Relaxed structures: K2O6BrCl

A uniaxial stress strained K2O6BrCl along [1-100]. Positive strain is tensile. The atoms and the rest of the lattice relaxed, so that the only stress is the imposed one.

K2O6BrCl (R3m), relaxed in PBEsol:
{"group": "R3m", "cell": {"a": 5.837, "c": 17.047}, "sites": [["Br", "3a", 0, 0, 0.7463], ["Cl", "3a", 0, 0, 0.2538], ["K", "3a", 0, 0, 0.496], ["K", "3a", 0, 0, 0.9975], ["O", "9b", 0.0317, 0.5158, 0.453], ["O", "9b", 0.0577, 0.5289, 0.9541]]}

K2O6BrCl (R3m), +1.2% uniaxial strain along [1-100], relaxed in PBEsol:
{"group": "Cm", "cell": {"a": 10.232, "b": 5.826, "c": 6.595, "beta": 121.12}, "sites": [["Br", "2a", 0.2463, 0.5, 0.2383], ["Cl", "2a", 0.2538, 0, 0.7612], ["K", "2a", 0.4956, 0, 0.487], ["K", "2a", 0.4967, 0.5, 0.9922], ["O", "2a", 0.424, 0, 0.864], ["O", "2a", 0.4358, 0.5, 0.359], ["O", "4b", 0.2122, 0.2733, 0.3594], ["O", "4b", 0.2192, 0.2071, 0.8623]]}

K2O6BrCl (R3m), +2.4% uniaxial strain along [1-100], relaxed in PBEsol:
{"group": "Cm", "cell": {"a": 10.353, "b": 5.816, "c": 6.584, "beta": 121.59}, "sites": [["Br", "2a", 0.2464, 0.5, 0.2378], ["Cl", "2a", 0.2539, 0, 0.761], ["K", "2a", 0.4951, 0, 0.4856], ["K", "2a", 0.4956, 0.5, 0.9918], ["O", "2a", 0.423, 0, 0.8658], ["O", "2a", 0.4345, 0.5, 0.3598], ["O", "4b", 0.2134, 0.2729, 0.3595], ["O", "4b", 0.2199, 0.2075, 0.8622]]}

K2O6BrCl (R3m), +3.6% uniaxial strain along [1-100], relaxed in PBEsol:
{"group": "Cm", "cell": {"a": 10.474, "b": 5.804, "c": 6.59, "beta": 122.14}, "sites": [["Br", "2a", 0.2467, 0.5, 0.2372], ["Cl", "2a", 0.2537, 0, 0.7609], ["K", "2a", 0.4941, 0, 0.4845], ["K", "2a", 0.4945, 0.5, 0.9924], ["O", "2a", 0.4218, 0, 0.8685], ["O", "2a", 0.4335, 0.5, 0.3589], ["O", "4b", 0.2154, 0.2724, 0.36], ["O", "4b", 0.22, 0.208, 0.8614]]}

K2O6BrCl (R3m), +3.6% uniaxial strain along [1-100], other dimensions held, relaxed in PBEsol:
{"group": "Cm", "cell": {"a": 10.474, "b": 5.837, "c": 6.669, "beta": 121.57}, "sites": [["Br", "2a", 0.2466, 0.5, 0.2373], ["Cl", "2a", 0.2541, 0, 0.7613], ["K", "2a", 0.4959, 0, 0.4902], ["K", "2a", 0.4968, 0.5, 0.9989], ["O", "2a", 0.4213, 0, 0.8655], ["O", "2a", 0.4324, 0.5, 0.3569], ["O", "4b", 0.214, 0.2735, 0.3572], ["O", "4b", 0.22, 0.2069, 0.8603]]}
